Relaxed structures: UAu2Al2

In UAu2Al2, one U atom in 6 was replaced by La or Lu. All runs used one cell of 30 atoms, in which the atoms and the lattice relaxed.

UAu2Al2 (Cmme), spin-polarized, not the ground state, relaxed in SOGGA11 (VASP):
{"group": "Cmme", "cell": {"a": 5.98, "b": 6.17, "c": 10.508}, "sites": [["Al", "4b", 0.25, 0, 0.5], ["Al", "4g", 0, 0.25, 0.8665], ["Au", "4a", 0.25, 0, 0], ["Au", "4g", 0, 0.25, 0.6333], ["U", "4g", 0, 0.25, 0.2433]]}

UAu2Al2 (Cmme), spin-polarized, not the ground state, relaxed in r2SCAN (VASP) (doubtful):
{"group": "Cmme", "cell": {"a": 6.046, "b": 6.239, "c": 10.535}, "sites": [["Al", "4b", 0.25, 0, 0.5], ["Al", "4g", 0, 0.25, 0.8676], ["Au", "4a", 0.25, 0, 0], ["Au", "4g", 0, 0.25, 0.6313], ["U", "4g", 0, 0.25, 0.2482]]}

UAu2Al2 (Cmme), spin-polarized, not the ground state, relaxed in HSE06 (our DFT code) (doubtful):
{"group": "Cmme", "cell": {"a": 6.086, "b": 6.274, "c": 10.561}, "sites": [["Al", "4b", 0.25, 0, 0.5], ["Al", "4g", 0, 0.25, 0.8675], ["Au", "4a", 0.25, 0, 0], ["Au", "4g", 0, 0.25, 0.6303], ["U", "4g", 0, 0.25, 0.2488]]}

La substituting for U in UAu2Al2 (Cmme), 1 in 6, spin-polarized, not the ground state, relaxed in PBEsol (our DFT code):
{"group": "Cmm2", "cell": {"a": 6.138, "b": 18.128, "c": 10.405}, "sites": [["Al", "2a", 0, 0, 0.8688], ["Al", "2b", 0, 0.5, 0.1331], ["Al", "4c", 0.25, 0.25, 0.4972], ["Al", "4e", 0, 0.1675, 0.1336], ["Al", "4e", 0, 0.3323, 0.8671], ["Al", "8f", 0.249, 0.0846, 0.499], ["Au", "2a", 0, 0, 0.6312], ["Au", "2b", 0, 0.5, 0.369], ["Au", "4c", 0.25, 0.25, 0.0006], ["Au", "4e", 0, 0.167, 0.3669], ["Au", "4e", 0, 0.3311, 0.6311], ["Au", "8f", 0.2488, 0.0844, 0.0022], ["La", "2b", 0, 0.5, 0.7523], ["U", "2a", 0, 0, 0.2479], ["U", "4e", 0, 0.1675, 0.7528], ["U", "4e", 0, 0.334, 0.2473]]}

Lu substituting for U in UAu2Al2 (Cmme), 1 in 6, spin-polarized, not the ground state, relaxed in PBEsol (our DFT code):
{"group": "Cmm2", "cell": {"a": 6.072, "b": 17.935, "c": 10.493}, "sites": [["Al", "2a", 0, 0, 0.8657], ["Al", "2b", 0, 0.5, 0.132], ["Al", "4c", 0.25, 0.25, 0.5002], ["Al", "4e", 0, 0.1664, 0.1341], ["Al", "4e", 0, 0.3332, 0.8656], ["Al", "8f", 0.2491, 0.4169, 0.4997], ["Au", "2a", 0, 0, 0.6335], ["Au", "2b", 0, 0.5, 0.3644], ["Au", "4c", 0.25, 0.25, 0.0006], ["Au", "4e", 0, 0.1669, 0.3667], ["Au", "4e", 0, 0.3338, 0.6333], ["Au", "8f", 0.2492, 0.0837, 0.9991], ["Lu", "2b", 0, 0.5, 0.7589], ["U", "2a", 0, 0, 0.2493], ["U", "4e", 0, 0.1669, 0.7519], ["U", "4e", 0, 0.3336, 0.2481]]}

Lu substituting for U in UAu2Al2 (Cmme), 1 in 6, spin-polarized, not the ground state, relaxed in SOGGA11 (VASP):
{"group": "Cmm2", "cell": {"a": 6.156, "b": 17.965, "c": 10.519}, "sites": [["Al", "2a", 0, 0, 0.867], ["Al", "2b", 0, 0.5, 0.131], ["Al", "4c", 0.25, 0.25, 0.4991], ["Al", "4e", 0, 0.1665, 0.1342], ["Al", "4e", 0, 0.332, 0.866], ["Al", "8f", 0.2481, 0.4167, 0.4999], ["Au", "2a", 0, 0, 0.6328], ["Au", "2b", 0, 0.5, 0.3641], ["Au", "4c", 0.25, 0.25, 0.0017], ["Au", "4e", 0, 0.1666, 0.3668], ["Au", "4e", 0, 0.3326, 0.633], ["Au", "8f", 0.2495, 0.0842, 0.9993], ["Lu", "2b", 0, 0.5, 0.7633], ["U", "2a", 0, 0, 0.2455], ["U", "4e", 0, 0.1658, 0.7553], ["U", "4e", 0, 0.334, 0.2436]]}
